Relaxed structures: SrTiO3

In SrTiO3, one O atom in 24 was replaced by H, As or Se. All runs used one cell of 40 atoms, in which the atoms and the lattice relaxed.

SrTiO3 (Pm-3m), relaxed in r2SCAN:
{"group": "Pm-3m", "cell": {"a": 3.907}, "sites": [["O", "3c", 0, 0.5, 0.5], ["Sr", "1a", 0, 0, 0], ["Ti", "1b", 0.5, 0.5, 0.5]]}

SrTiO3 (Pm-3m), relaxed in r2SCAN+rVV10:
{"group": "Pm-3m", "cell": {"a": 3.897}, "sites": [["O", "3c", 0, 0.5, 0.5], ["Sr", "1a", 0, 0, 0], ["Ti", "1b", 0.5, 0.5, 0.5]]}

H substituting for O in SrTiO3 (Pm-3m), 1 in 24, relaxed in r2SCAN:
{"group": "P4/mmm", "cell": {"a": 7.821, "c": 7.814}, "sites": [["H", "1a", 0, 0, 0], ["O", "1b", 0, 0, 0.5], ["O", "1c", 0.5, 0.5, 0], ["O", "1d", 0.5, 0.5, 0.5], ["O", "2e", 0, 0.5, 0.5], ["O", "2f", 0, 0.5, 0], ["O", "8s", 0, 0.2467, 0.2422], ["O", "8t", 0.2497, 0.5, 0.2507], ["Sr", "4j", 0.2541, 0.2541, 0], ["Sr", "4k", 0.2544, 0.2544, 0.5], ["Ti", "2g", 0, 0, 0.2584], ["Ti", "2h", 0.5, 0.5, 0.2502], ["Ti", "4i", 0, 0.5, 0.2481]]}

H substituting for O in SrTiO3 (Pm-3m), 1 in 24, relaxed in PBEsol:
{"group": "P4/mmm", "cell": {"a": 7.787, "c": 7.781}, "sites": [["H", "1a", 0, 0, 0], ["O", "1b", 0, 0, 0.5], ["O", "1c", 0.5, 0.5, 0], ["O", "1d", 0.5, 0.5, 0.5], ["O", "2e", 0, 0.5, 0.5], ["O", "2f", 0, 0.5, 0], ["O", "8s", 0, 0.2467, 0.2416], ["O", "8t", 0.2498, 0.5, 0.2508], ["Sr", "4j", 0.2541, 0.2541, 0], ["Sr", "4k", 0.2547, 0.2547, 0.5], ["Ti", "2g", 0, 0, 0.258], ["Ti", "2h", 0.5, 0.5, 0.2501], ["Ti", "4i", 0, 0.5, 0.2481]]}

H substituting for O in SrTiO3 (Pm-3m), 1 in 24, relaxed in r2SCAN+rVV10:
{"group": "P4/mmm", "cell": {"a": 7.801, "c": 7.792}, "sites": [["H", "1a", 0, 0, 0], ["O", "1b", 0, 0, 0.5], ["O", "1c", 0.5, 0.5, 0], ["O", "1d", 0.5, 0.5, 0.5], ["O", "2e", 0, 0.5, 0.5], ["O", "2f", 0, 0.5, 0], ["O", "8s", 0, 0.2467, 0.2421], ["O", "8t", 0.2498, 0.5, 0.2507], ["Sr", "4j", 0.2542, 0.2542, 0], ["Sr", "4k", 0.2542, 0.2542, 0.5], ["Ti", "2g", 0, 0, 0.258], ["Ti", "2h", 0.5, 0.5, 0.2503], ["Ti", "4i", 0, 0.5, 0.2482]]}

As substituting for O in SrTiO3 (Pm-3m), 1 in 24, spin-polarized, relaxed in r2SCAN (doubtful: the cell's symmetry or starting geometry may have kept it from a lower structure):
{"group": "P4/mmm", "cell": {"a": 7.811, "c": 8.212}, "sites": [["As", "1a", 0, 0, 0], ["O", "1b", 0, 0, 0.5], ["O", "1c", 0.5, 0.5, 0], ["O", "1d", 0.5, 0.5, 0.5], ["O", "2e", 0, 0.5, 0.5], ["O", "2f", 0, 0.5, 0], ["O", "8s", 0, 0.2534, 0.2706], ["O", "8t", 0.252, 0.5, 0.2481], ["Sr", "4j", 0.2668, 0.2668, 0], ["Sr", "4k", 0.2521, 0.2521, 0.5], ["Ti", "2g", 0, 0, 0.278], ["Ti", "2h", 0.5, 0.5, 0.2557], ["Ti", "4i", 0, 0.5, 0.2547]]}

As substituting for O in SrTiO3 (Pm-3m), 1 in 24, spin-polarized, relaxed in PBEsol (doubtful: the cell's symmetry or starting geometry may have kept it from a lower structure):
{"group": "P4/mmm", "cell": {"a": 7.779, "c": 8.163}, "sites": [["As", "1a", 0, 0, 0], ["O", "1b", 0, 0, 0.5], ["O", "1c", 0.5, 0.5, 0], ["O", "1d", 0.5, 0.5, 0.5], ["O", "2e", 0, 0.5, 0.5], ["O", "2f", 0, 0.5, 0], ["O", "8s", 0, 0.2531, 0.2708], ["O", "8t", 0.2519, 0.5, 0.2476], ["Sr", "4j", 0.2667, 0.2667, 0], ["Sr", "4k", 0.2521, 0.2521, 0.5], ["Ti", "2g", 0, 0, 0.2778], ["Ti", "2h", 0.5, 0.5, 0.2552], ["Ti", "4i", 0, 0.5, 0.2544]]}

As substituting for O in SrTiO3 (Pm-3m), 1 in 24, spin-polarized, relaxed in r2SCAN+rVV10 (doubtful: the cell's symmetry or starting geometry may have kept it from a lower structure):
{"group": "P4/mmm", "cell": {"a": 7.792, "c": 8.185}, "sites": [["As", "1a", 0, 0, 0], ["O", "1b", 0, 0, 0.5], ["O", "1c", 0.5, 0.5, 0], ["O", "1d", 0.5, 0.5, 0.5], ["O", "2e", 0, 0.5, 0.5], ["O", "2f", 0, 0.5, 0], ["O", "8s", 0, 0.2533, 0.2703], ["O", "8t", 0.252, 0.5, 0.248], ["Sr", "4j", 0.2666, 0.2666, 0], ["Sr", "4k", 0.2522, 0.2522, 0.5], ["Ti", "2g", 0, 0, 0.2779], ["Ti", "2h", 0.5, 0.5, 0.2554], ["Ti", "4i", 0, 0.5, 0.2545]]}

Se substituting for O in SrTiO3 (Pm-3m), 1 in 24, relaxed in r2SCAN (doubtful: the cell's symmetry or starting geometry may have kept it from a lower structure):
{"group": "P4/mmm", "cell": {"a": 7.8, "c": 8.215}, "sites": [["O", "1b", 0, 0, 0.5], ["O", "1c", 0.5, 0.5, 0], ["O", "1d", 0.5, 0.5, 0.5], ["O", "2e", 0, 0.5, 0.5], ["O", "2f", 0, 0.5, 0], ["O", "8s", 0, 0.2527, 0.2729], ["O", "8t", 0.2518, 0.5, 0.2479], ["Se", "1a", 0, 0, 0], ["Sr", "4j", 0.2653, 0.2653, 0], ["Sr", "4k", 0.2527, 0.2527, 0.5], ["Ti", "2g", 0, 0, 0.2793], ["Ti", "2h", 0.5, 0.5, 0.2544], ["Ti", "4i", 0, 0.5, 0.2557]]}

Se substituting for O in SrTiO3 (Pm-3m), 1 in 24, relaxed in PBEsol (doubtful: the cell's symmetry or starting geometry may have kept it from a lower structure):
{"group": "P4/mmm", "cell": {"a": 7.767, "c": 8.176}, "sites": [["O", "1b", 0, 0, 0.5], ["O", "1c", 0.5, 0.5, 0], ["O", "1d", 0.5, 0.5, 0.5], ["O", "2e", 0, 0.5, 0.5], ["O", "2f", 0, 0.5, 0], ["O", "8s", 0, 0.2526, 0.2728], ["O", "8t", 0.2517, 0.5, 0.2472], ["Se", "1a", 0, 0, 0], ["Sr", "4j", 0.2654, 0.2654, 0], ["Sr", "4k", 0.2524, 0.2524, 0.5], ["Ti", "2g", 0, 0, 0.2792], ["Ti", "2h", 0.5, 0.5, 0.2542], ["Ti", "4i", 0, 0.5, 0.2552]]}

Se substituting for O in SrTiO3 (Pm-3m), 1 in 24, relaxed in r2SCAN+rVV10 (doubtful: the cell's symmetry or starting geometry may have kept it from a lower structure):
{"group": "P4/mmm", "cell": {"a": 7.782, "c": 8.187}, "sites": [["O", "1b", 0, 0, 0.5], ["O", "1c", 0.5, 0.5, 0], ["O", "1d", 0.5, 0.5, 0.5], ["O", "2e", 0, 0.5, 0.5], ["O", "2f", 0, 0.5, 0], ["O", "8s", 0, 0.2527, 0.2726], ["O", "8t", 0.2517, 0.5, 0.2478], ["Se", "1a", 0, 0, 0], ["Sr", "4j", 0.2651, 0.2651, 0], ["Sr", "4k", 0.2528, 0.2528, 0.5], ["Ti", "2g", 0, 0, 0.2792], ["Ti", "2h", 0.5, 0.5, 0.2542], ["Ti", "4i", 0, 0.5, 0.2554]]}
